Relaxed structures: InGa3PAs3

A uniaxial stress strained InGa3PAs3 along [010]. Positive strain is tensile. Indices refer to the conventional cell of the ordered crystal (Pmm2). The atoms and the rest of the lattice relaxed, so that the only stress is the imposed one.

InGa3PAs3 (Pmm2), relaxed in PBE (ABINIT):
{"group": "Pmm2", "cell": {"a": 4.104, "b": 8.197, "c": 5.805}, "sites": [["As", "1a", 0, 0, 0.7416], ["As", "2h", 0.5, 0.2417, 0.2399], ["Ga", "1c", 0.5, 0, 0.4943], ["Ga", "2g", 0, 0.2495, 0.9958], ["In", "1d", 0.5, 0.5, 0.5139], ["P", "1b", 0, 0.5, 0.7787]]}

InGa3PAs3 (Pmm2), -3% uniaxial strain along [010], relaxed in PBE (ABINIT):
{"group": "Pmm2", "cell": {"a": 4.107, "b": 7.951, "c": 5.88}, "sites": [["As", "1a", 0, 0, 0.7393], ["As", "2h", 0.5, 0.2421, 0.2377], ["Ga", "1c", 0.5, 0, 0.4958], ["Ga", "2g", 0, 0.2488, 0.9977], ["In", "1d", 0.5, 0.5, 0.5171], ["P", "1b", 0, 0.5, 0.777]]}

InGa3PAs3 (Pmm2), -1.5% uniaxial strain along [010], relaxed in PBE (ABINIT):
{"group": "Pmm2", "cell": {"a": 4.105, "b": 8.074, "c": 5.843}, "sites": [["As", "1a", 0, 0, 0.7405], ["As", "2h", 0.5, 0.2419, 0.2388], ["Ga", "1c", 0.5, 0, 0.495], ["Ga", "2g", 0, 0.2492, 0.9967], ["In", "1d", 0.5, 0.5, 0.5155], ["P", "1b", 0, 0.5, 0.7778]]}

InGa3PAs3 (Pmm2), +1.5% uniaxial strain along [010], relaxed in PBE (ABINIT):
{"group": "Pmm2", "cell": {"a": 4.102, "b": 8.32, "c": 5.767}, "sites": [["As", "1a", 0, 0, 0.7427], ["As", "2h", 0.5, 0.2416, 0.241], ["Ga", "1c", 0.5, 0, 0.4935], ["Ga", "2g", 0, 0.2498, 0.9949], ["In", "1d", 0.5, 0.5, 0.5125], ["P", "1b", 0, 0.5, 0.7796]]}

InGa3PAs3 (Pmm2), +3% uniaxial strain along [010], relaxed in PBE (ABINIT):
{"group": "Pmm2", "cell": {"a": 4.103, "b": 8.442, "c": 5.728}, "sites": [["As", "1a", 0, 0, 0.7436], ["As", "2h", 0.5, 0.2415, 0.242], ["Ga", "1c", 0.5, 0, 0.4927], ["Ga", "2g", 0, 0.2501, 0.994], ["In", "1d", 0.5, 0.5, 0.5112], ["P", "1b", 0, 0.5, 0.7804]]}

InGa3PAs3 (Pmm2), +3% uniaxial strain along [010], other dimensions held, relaxed in PBE (ABINIT):
{"group": "Pmm2", "cell": {"a": 4.104, "b": 8.442, "c": 5.805}, "sites": [["As", "1a", 0, 0, 0.7435], ["As", "2h", 0.5, 0.2417, 0.2421], ["Ga", "1c", 0.5, 0, 0.4924], ["Ga", "2g", 0, 0.2501, 0.9941], ["In", "1d", 0.5, 0.5, 0.5114], ["P", "1b", 0, 0.5, 0.7801]]}
